Relaxed structures: Sr2Au3Ga

In Sr2Au3Ga, a fraction x of the Ga atoms was replaced by Al. Every composition used one cell of 12 atoms with 2 of these sites, and the atoms and the lattice relaxed.

Sr2Au3Ga (Pmm2), relaxed in r2SCAN:
{"group": "Pmm2", "cell": {"a": 4.038, "b": 4.643, "c": 8.066}, "sites": [["Au", "1a", 0, 0, 0.3284], ["Au", "1a", 0, 0, 0.6752], ["Au", "1b", 0, 0.5, 0.1319], ["Ga", "1b", 0, 0.5, 0.8124], ["Sr", "1c", 0.5, 0, 0.0004], ["Sr", "1d", 0.5, 0.5, 0.4774]]}

Sr2Au3Ga (Pmm2), relaxed in PBEsol:
{"group": "Pmm2", "cell": {"a": 3.963, "b": 4.606, "c": 8.009}, "sites": [["Au", "1c", 0.5, 0, 0.3283], ["Au", "1c", 0.5, 0, 0.6735], ["Au", "1d", 0.5, 0.5, 0.1333], ["Ga", "1d", 0.5, 0.5, 0.813], ["Sr", "1a", 0, 0, 0.0011], ["Sr", "1b", 0, 0.5, 0.4765]]}

Sr2Au3Ga (Pmm2), relaxed in r2SCAN+SOC:
{"group": "Pmm2", "cell": {"a": 4.076, "b": 4.61, "c": 8.013}, "sites": [["Au", "1c", 0.5, 0, 0.3281], ["Au", "1c", 0.5, 0, 0.6742], ["Au", "1d", 0.5, 0.5, 0.1326], ["Ga", "1d", 0.5, 0.5, 0.8133], ["Sr", "1a", 0, 0, 0.0002], ["Sr", "1b", 0, 0.5, 0.4774]]}

Sr2Au3Ga (Pmm2), relaxed in HSE06:
{"group": "Pmm2", "cell": {"a": 4.053, "b": 4.676, "c": 8.125}, "sites": [["Au", "1c", 0.5, 0, 0.3281], ["Au", "1c", 0.5, 0, 0.6752], ["Au", "1d", 0.5, 0.5, 0.1321], ["Ga", "1d", 0.5, 0.5, 0.8123], ["Sr", "1a", 0, 0, 0.0009], ["Sr", "1b", 0, 0.5, 0.4771]]}

Sr2Au3Ga (Pmm2), relaxed in HSE12s:
{"group": "Pmm2", "cell": {"a": 4.058, "b": 4.684, "c": 8.132}, "sites": [["Au", "1c", 0.5, 0, 0.3282], ["Au", "1c", 0.5, 0, 0.6757], ["Au", "1d", 0.5, 0.5, 0.1319], ["Ga", "1d", 0.5, 0.5, 0.8121], ["Sr", "1a", 0, 0, 0.0009], ["Sr", "1b", 0, 0.5, 0.477]]}

Sr4Au6AlGa (Fmm2), unstable to distortion according to a learned potential, relaxed in PBEsol:
{"group": "Fmm2", "cell": {"a": 7.981, "b": 9.186, "c": 16.036}, "sites": [["Al", "4a", 0, 0, 0.593], ["Au", "4a", 0, 0, 0.4354], ["Au", "4a", 0, 0, 0.9334], ["Au", "8c", 0, 0.2459, 0.6627], ["Au", "8c", 0, 0.2491, 0.3355], ["Ga", "4a", 0, 0, 0.0939], ["Sr", "8b", 0.25, 0.25, 0.4983], ["Sr", "8d", 0.2495, 0, 0.2628]]}

Sr4Au6AlGa (Fmm2), unstable to distortion according to a learned potential, relaxed in r2SCAN+SOC:
{"group": "Fmm2", "cell": {"a": 8.223, "b": 9.186, "c": 16.034}, "sites": [["Al", "4a", 0, 0, 0.5928], ["Au", "4a", 0, 0, 0.4359], ["Au", "4a", 0, 0, 0.9338], ["Au", "8c", 0, 0.2455, 0.6623], ["Au", "8c", 0, 0.249, 0.3356], ["Ga", "4a", 0, 0, 0.0938], ["Sr", "8b", 0.25, 0.25, 0.4988], ["Sr", "8d", 0.2494, 0, 0.2623]]}

Sr4Au6AlGa (Fmm2), unstable to distortion according to a learned potential, relaxed in HSE06:
{"group": "Fmm2", "cell": {"a": 8.159, "b": 9.313, "c": 16.272}, "sites": [["Al", "4a", 0, 0, 0.5932], ["Au", "4a", 0, 0, 0.4364], ["Au", "4a", 0, 0, 0.934], ["Au", "8c", 0, 0.2453, 0.6618], ["Au", "8c", 0, 0.2487, 0.3356], ["Ga", "4a", 0, 0, 0.0942], ["Sr", "8b", 0.25, 0.25, 0.4985], ["Sr", "8d", 0.2497, 0, 0.2624]]}

Sr4Au6AlGa (Fmm2), unstable to distortion according to a learned potential, relaxed in HSE12s:
{"group": "Fmm2", "cell": {"a": 8.169, "b": 9.333, "c": 16.275}, "sites": [["Al", "4a", 0, 0, 0.5933], ["Au", "4a", 0, 0, 0.4365], ["Au", "4a", 0, 0, 0.9341], ["Au", "8c", 0, 0.2453, 0.6615], ["Au", "8c", 0, 0.2488, 0.3356], ["Ga", "4a", 0, 0, 0.0944], ["Sr", "8b", 0.25, 0.25, 0.4986], ["Sr", "8d", 0.2498, 0, 0.2624]]}

Sr2Au3Al (Pmm2), relaxed in r2SCAN:
{"group": "Pmm2", "cell": {"a": 4.113, "b": 4.604, "c": 8.084}, "sites": [["Al", "1d", 0.5, 0.5, 0.8131], ["Au", "1c", 0.5, 0, 0.3299], ["Au", "1c", 0.5, 0, 0.6774], ["Au", "1d", 0.5, 0.5, 0.1271], ["Sr", "1a", 0, 0, 0.0049], ["Sr", "1b", 0, 0.5, 0.4734]]}

Sr2Au3Al (Pmm2), relaxed in PBEsol:
{"group": "Pmm2", "cell": {"a": 4.018, "b": 4.575, "c": 8.033}, "sites": [["Al", "1d", 0.5, 0.5, 0.8135], ["Au", "1c", 0.5, 0, 0.3296], ["Au", "1c", 0.5, 0, 0.6754], ["Au", "1d", 0.5, 0.5, 0.129], ["Sr", "1a", 0, 0, 0.0056], ["Sr", "1b", 0, 0.5, 0.4725]]}

Sr2Au3Al (Pmm2), relaxed in HSE06:
{"group": "Pmm2", "cell": {"a": 4.107, "b": 4.634, "c": 8.148}, "sites": [["Al", "1b", 0, 0.5, 0.8131], ["Au", "1a", 0, 0, 0.3295], ["Au", "1a", 0, 0, 0.6775], ["Au", "1b", 0, 0.5, 0.1271], ["Sr", "1c", 0.5, 0, 0.0047], ["Sr", "1d", 0.5, 0.5, 0.4739]]}

Sr2Au3Al (Pmm2), relaxed in HSE12s:
{"group": "Pmm2", "cell": {"a": 4.115, "b": 4.644, "c": 8.146}, "sites": [["Al", "1b", 0, 0.5, 0.8128], ["Au", "1a", 0, 0, 0.3295], ["Au", "1a", 0, 0, 0.6781], ["Au", "1b", 0, 0.5, 0.127], ["Sr", "1c", 0.5, 0, 0.0044], ["Sr", "1d", 0.5, 0.5, 0.474]]}
